Computed properties of Ta7In (Im-3m)

Ta7In was modelled from Nb (Im-3m) by replacing Nb by In, then replacing 87.5% of the In by Ta in an ordered pattern.

How was it computed?
The geometry is from PBEsol (420 eV cutoff) under symmetry constraints. Values from the machine-learned potential SevenNet-0 and r2SCAN follow a separate relaxation.

Computing times, on virtual CPUs of a shared Intel Xeon (Granite Rapids) server
Method | k-points | One run
PBEsol | 7×7×7 | 29 s on 1 CPU
r2SCAN | 7×7×7 | 30 s on 1 CPU
SevenNet-0 | n/a | under 1 s on 1 CPU
One run is the wall time to compute the 8-atom cell from scratch, at fixed geometry with those k-points, plus any analysis of its bands, orbitals and charges, which differs between methods.

The density of states is a broadened average over interpolated bands, and can be 20% or more from the value at the Fermi level itself. PBEsol: This metal's shear constants change too much with the k-mesh or smearing to give.

What does the calculation predict?
Property | Method and value
Formation energy (eV/atom) | PBEsol gives 0.065, SevenNet-0 gives 0.087, r2SCAN gives 0.047
Volume per atom (Å³) | PBEsol gives 17.90, SevenNet-0 gives 18.56, r2SCAN gives 18.26
Bulk modulus (GPa) | PBEsol gives 197, SevenNet-0 gives 183, r2SCAN gives 193
Density of states within 0.4 eV of E_F (states/eV per atom) | PBEsol gives 1.01, r2SCAN gives 0.99

It has no band gap in PBEsol, and the states at the Fermi level are mainly Ta d.

What is known of its stability?
At 0 K, PBEsol finds no imaginary vibration at the zone centre. In PBEsol it is unstable against its elements.

Where are the atoms?
data_Ta7In
_symmetry_space_group_name_H-M 'Im-3m'
_symmetry_Int_Tables_number 229
_cell_length_a 6.592
_cell_length_b 6.592
_cell_length_c 6.592
_cell_angle_alpha 90
_cell_angle_beta 90
_cell_angle_gamma 90
loop_
_atom_site_label
_atom_site_fract_x
_atom_site_fract_y
_atom_site_fract_z
Ta1 0.25 0.25 0.25
Ta2 0 0 0.5
In1 0 0 0